Relaxed structures: La2LuScO6

In La2LuScO6, one O atom in 24 (next to 3 Lu) was replaced by F, S or Cl. All runs used one cell of 40 atoms, in which the atoms and the lattice relaxed.

F substituting for O (next to 3 Lu) in La2LuScO6 (P-6m2), 1 in 24, spin-polarized, relaxed in HSE06:
{"group": "P-6m2", "cell": {"a": 7.613, "c": 12.5}, "sites": [["F", "1a", 0, 0, 0], ["La", "2g", 0, 0, 0.2629], ["La", "6n", 0.5003, 0.0006, 0.2556], ["Lu", "1e", "2/3", "1/3", 0], ["Lu", "3j", 0.1821, 0.3641, 0], ["O", "1b", 0, 0, 0.5], ["O", "2h", "1/3", "2/3", 0.3387], ["O", "2i", "2/3", "1/3", 0.1749], ["O", "3j", 0.5061, 0.0122, 0], ["O", "3k", 0.0002, 0.5001, 0.5], ["O", "6n", 0.1628, 0.3256, 0.1716], ["O", "6n", 0.3361, 0.1681, 0.3397], ["Sc", "1d", "1/3", "2/3", 0.5], ["Sc", "3k", 0.3363, 0.1681, 0.5]]}

F substituting for O (next to 3 Lu) in La2LuScO6 (P-6m2), 1 in 24, spin-polarized, relaxed in PBEsol:
{"group": "P-6m2", "cell": {"a": 7.574, "c": 12.381}, "sites": [["F", "1a", 0, 0, 0], ["La", "2g", 0, 0, 0.2636], ["La", "6n", 0.5001, 0.0003, 0.2549], ["Lu", "1e", "2/3", "1/3", 0], ["Lu", "3j", 0.1812, 0.3625, 0], ["O", "1b", 0, 0, 0.5], ["O", "2h", "1/3", "2/3", 0.3374], ["O", "2i", "2/3", "1/3", 0.1748], ["O", "3j", 0.5056, 0.0112, 0], ["O", "3k", 0.0003, 0.5002, 0.5], ["O", "6n", 0.1624, 0.3248, 0.1719], ["O", "6n", 0.3368, 0.1684, 0.3385], ["Sc", "1d", "1/3", "2/3", 0.5], ["Sc", "3k", 0.3368, 0.1684, 0.5]]}

F substituting for O (next to 3 Lu) in La2LuScO6 (P-6m2), 1 in 24, spin-polarized, relaxed in r2SCAN:
{"group": "P-6m2", "cell": {"a": 7.622, "c": 12.496}, "sites": [["F", "1a", 0, 0, 0], ["La", "2g", 0, 0, 0.2624], ["La", "6n", 0.5003, 0.0006, 0.255], ["Lu", "1e", "2/3", "1/3", 0], ["Lu", "3j", 0.182, 0.3639, 0], ["O", "1b", 0, 0, 0.5], ["O", "2h", "1/3", "2/3", 0.3382], ["O", "2i", "2/3", "1/3", 0.1741], ["O", "3j", 0.5061, 0.0121, 0], ["O", "3k", 0.0003, 0.5002, 0.5], ["O", "6n", 0.1626, 0.3252, 0.1709], ["O", "6n", 0.3364, 0.1682, 0.3392], ["Sc", "1d", "1/3", "2/3", 0.5], ["Sc", "3k", 0.3363, 0.1681, 0.5]]}

F substituting for O (next to 3 Lu) in La2LuScO6 (P-6m2), 1 in 24, spin-polarized, relaxed in r2SCAN+D3(BJ)-ATM:
{"group": "P-6m2", "cell": {"a": 7.606, "c": 12.467}, "sites": [["F", "1a", 0, 0, 0], ["La", "2g", 0, 0, 0.2626], ["La", "6n", 0.5003, 0.0005, 0.2548], ["Lu", "1e", "2/3", "1/3", 0], ["Lu", "3j", 0.1818, 0.3636, 0], ["O", "1b", 0, 0, 0.5], ["O", "2h", "1/3", "2/3", 0.338], ["O", "2i", "2/3", "1/3", 0.1741], ["O", "3j", 0.506, 0.0121, 0], ["O", "3k", 0.0004, 0.5002, 0.5], ["O", "6n", 0.1624, 0.3249, 0.1709], ["O", "6n", 0.3367, 0.1683, 0.3392], ["Sc", "1d", "1/3", "2/3", 0.5], ["Sc", "3k", 0.3364, 0.1682, 0.5]]}

S substituting for O (next to 3 Lu) in La2LuScO6 (P-6m2), 1 in 24, relaxed in HSE06:
{"group": "P-6m2", "cell": {"a": 7.693, "c": 12.419}, "sites": [["La", "2g", 0, 0, 0.2517], ["La", "6n", 0.5001, 0.0002, 0.2608], ["Lu", "1e", "2/3", "1/3", 0], ["Lu", "3j", 0.184, 0.3679, 0], ["O", "1b", 0, 0, 0.5], ["O", "2h", "1/3", "2/3", 0.3405], ["O", "2i", "2/3", "1/3", 0.1752], ["O", "3j", 0.502, 0.0039, 0], ["O", "3k", 0.5008, 0.0016, 0.5], ["O", "6n", 0.173, 0.3459, 0.1741], ["O", "6n", 0.3275, 0.1638, 0.3385], ["S", "1a", 0, 0, 0], ["Sc", "1d", "1/3", "2/3", 0.5], ["Sc", "3k", 0.3292, 0.1646, 0.5]]}

S substituting for O (next to 3 Lu) in La2LuScO6 (P-6m2), 1 in 24, relaxed in PBEsol:
{"group": "P-6m2", "cell": {"a": 7.651, "c": 12.301}, "sites": [["La", "2g", 0, 0, 0.2511], ["La", "6n", 0.5002, 0.0004, 0.2603], ["Lu", "1e", "2/3", "1/3", 0], ["Lu", "3j", 0.1842, 0.3683, 0], ["O", "1b", 0, 0, 0.5], ["O", "2h", "1/3", "2/3", 0.339], ["O", "2i", "2/3", "1/3", 0.1756], ["O", "3j", 0.5024, 0.0048, 0], ["O", "3k", 0.5007, 0.0014, 0.5], ["O", "6n", 0.1724, 0.3448, 0.1744], ["O", "6n", 0.3279, 0.1639, 0.3373], ["S", "1a", 0, 0, 0], ["Sc", "1d", "1/3", "2/3", 0.5], ["Sc", "3k", 0.3294, 0.1647, 0.5]]}

S substituting for O (next to 3 Lu) in La2LuScO6 (P-6m2), 1 in 24, relaxed in r2SCAN:
{"group": "P-6m2", "cell": {"a": 7.7, "c": 12.424}, "sites": [["La", "2g", 0, 0, 0.2515], ["La", "6n", 0.5001, 0.0002, 0.2602], ["Lu", "1e", "2/3", "1/3", 0], ["Lu", "3j", 0.1841, 0.3682, 0], ["O", "1b", 0, 0, 0.5], ["O", "2h", "1/3", "2/3", 0.3401], ["O", "2i", "2/3", "1/3", 0.1745], ["O", "3j", 0.5021, 0.0041, 0], ["O", "3k", 0.5008, 0.0017, 0.5], ["O", "6n", 0.173, 0.3459, 0.1735], ["O", "6n", 0.3276, 0.1638, 0.3382], ["S", "1a", 0, 0, 0], ["Sc", "1d", "1/3", "2/3", 0.5], ["Sc", "3k", 0.3295, 0.1647, 0.5]]}

S substituting for O (next to 3 Lu) in La2LuScO6 (P-6m2), 1 in 24, relaxed in r2SCAN+D3(BJ)-ATM:
{"group": "P-6m2", "cell": {"a": 7.684, "c": 12.394}, "sites": [["La", "2g", 0, 0, 0.2514], ["La", "6n", 0.5002, 0.0003, 0.2601], ["Lu", "1e", "2/3", "1/3", 0], ["Lu", "3j", 0.1841, 0.3682, 0], ["O", "1b", 0, 0, 0.5], ["O", "2h", "1/3", "2/3", 0.3399], ["O", "2i", "2/3", "1/3", 0.1746], ["O", "3j", 0.5022, 0.0044, 0], ["O", "3k", 0.5008, 0.0017, 0.5], ["O", "6n", 0.1729, 0.3458, 0.1736], ["O", "6n", 0.3276, 0.1638, 0.338], ["S", "1a", 0, 0, 0], ["Sc", "1d", "1/3", "2/3", 0.5], ["Sc", "3k", 0.3295, 0.1647, 0.5]]}

Cl substituting for O (next to 3 Lu) in La2LuScO6 (P-6m2), 1 in 24, spin-polarized, relaxed in HSE06:
{"group": "P-6m2", "cell": {"a": 7.704, "c": 12.39}, "sites": [["Cl", "1a", 0, 0, 0], ["La", "2g", 0, 0, 0.2596], ["La", "6n", 0.5004, 0.0007, 0.2578], ["Lu", "1e", "2/3", "1/3", 0], ["Lu", "3j", 0.1922, 0.3844, 0], ["O", "1b", 0, 0, 0.5], ["O", "2h", "1/3", "2/3", 0.3392], ["O", "2i", "2/3", "1/3", 0.1769], ["O", "3j", 0.5071, 0.0141, 0], ["O", "3k", 0.5008, 0.0016, 0.5], ["O", "6n", 0.1677, 0.3353, 0.173], ["O", "6n", 0.3314, 0.1657, 0.3387], ["Sc", "1d", "1/3", "2/3", 0.5], ["Sc", "3k", 0.3338, 0.1669, 0.5]]}

Cl substituting for O (next to 3 Lu) in La2LuScO6 (P-6m2), 1 in 24, spin-polarized, relaxed in PBEsol:
{"group": "P-6m2", "cell": {"a": 7.663, "c": 12.265}, "sites": [["Cl", "1a", 0, 0, 0], ["La", "2g", 0, 0, 0.2589], ["La", "6n", 0.5003, 0.0007, 0.2573], ["Lu", "1e", "2/3", "1/3", 0], ["Lu", "3j", 0.1918, 0.3836, 0], ["O", "1b", 0, 0, 0.5], ["O", "2h", "1/3", "2/3", 0.3376], ["O", "2i", "2/3", "1/3", 0.177], ["O", "3j", 0.5069, 0.0138, 0], ["O", "3k", 0.5006, 0.0012, 0.5], ["O", "6n", 0.1672, 0.3344, 0.1732], ["O", "6n", 0.3319, 0.1659, 0.3373], ["Sc", "1d", "1/3", "2/3", 0.5], ["Sc", "3k", 0.3338, 0.1669, 0.5]]}

Cl substituting for O (next to 3 Lu) in La2LuScO6 (P-6m2), 1 in 24, spin-polarized, relaxed in r2SCAN:
{"group": "P-6m2", "cell": {"a": 7.712, "c": 12.387}, "sites": [["Cl", "1a", 0, 0, 0], ["La", "2g", 0, 0, 0.2588], ["La", "6n", 0.5004, 0.0008, 0.2573], ["Lu", "1e", "2/3", "1/3", 0], ["Lu", "3j", 0.1923, 0.3847, 0], ["O", "1b", 0, 0, 0.5], ["O", "2h", "1/3", "2/3", 0.3386], ["O", "2i", "2/3", "1/3", 0.1762], ["O", "3j", 0.5071, 0.0142, 0], ["O", "3k", 0.5007, 0.0015, 0.5], ["O", "6n", 0.1677, 0.3353, 0.1723], ["O", "6n", 0.3315, 0.1657, 0.3382], ["Sc", "1d", "1/3", "2/3", 0.5], ["Sc", "3k", 0.3337, 0.1669, 0.5]]}

Cl substituting for O (next to 3 Lu) in La2LuScO6 (P-6m2), 1 in 24, spin-polarized, relaxed in r2SCAN+D3(BJ)-ATM:
{"group": "P-6m2", "cell": {"a": 7.697, "c": 12.356}, "sites": [["Cl", "1a", 0, 0, 0], ["La", "2g", 0, 0, 0.2588], ["La", "6n", 0.5004, 0.0008, 0.2572], ["Lu", "1e", "2/3", "1/3", 0], ["Lu", "3j", 0.1923, 0.3845, 0], ["O", "1b", 0, 0, 0.5], ["O", "2h", "1/3", "2/3", 0.3385], ["O", "2i", "2/3", "1/3", 0.1762], ["O", "3j", 0.5071, 0.0142, 0], ["O", "3k", 0.5007, 0.0014, 0.5], ["O", "6n", 0.1675, 0.3351, 0.1724], ["O", "6n", 0.3316, 0.1658, 0.3381], ["Sc", "1d", "1/3", "2/3", 0.5], ["Sc", "3k", 0.3337, 0.1669, 0.5]]}
